Relaxed structures: Ru2Co

In Ru2Co, every Co atom was replaced by Ni, Ir or Pt. Each began in the structure of Ru2Co, and the atoms and the lattice relaxed within its symmetry.

Ru2Co (P-3m1), spin-polarized, relaxed in PBE (VASP):
{"group": "P-3m1", "cell": {"a": 2.654, "c": 6.37}, "sites": [["Co", "1a", 0, 0, 0], ["Ru", "2d", "1/3", "2/3", 0.3293]]}

Ru2Ni (P-3m1), relaxed in PBE (VASP):
{"group": "P-3m1", "cell": {"a": 2.661, "c": 6.382}, "sites": [["Ni", "1a", 0, 0, 0], ["Ru", "2d", "1/3", "2/3", 0.3341]]}

Ru2Ir (P-3m1), relaxed in PBE (VASP):
{"group": "P-3m1", "cell": {"a": 2.705, "c": 6.647}, "sites": [["Ir", "1a", 0, 0, 0], ["Ru", "2d", "1/3", "2/3", 0.3388]]}

Ru2Pt (P-3m1), relaxed in PBE (VASP):
{"group": "P-3m1", "cell": {"a": 2.725, "c": 6.73}, "sites": [["Pt", "1a", 0, 0, 0], ["Ru", "2d", "1/3", "2/3", 0.3468]]}

Ru2Pt (P-3m1), held on the lattice of Ru2Co, relaxed in PBE (VASP):
{"group": "P-3m1", "cell": {"a": 2.654, "c": 6.37}, "sites": [["Pt", "1a", 0, 0, 0], ["Ru", "2d", "1/3", "2/3", 0.343]]}
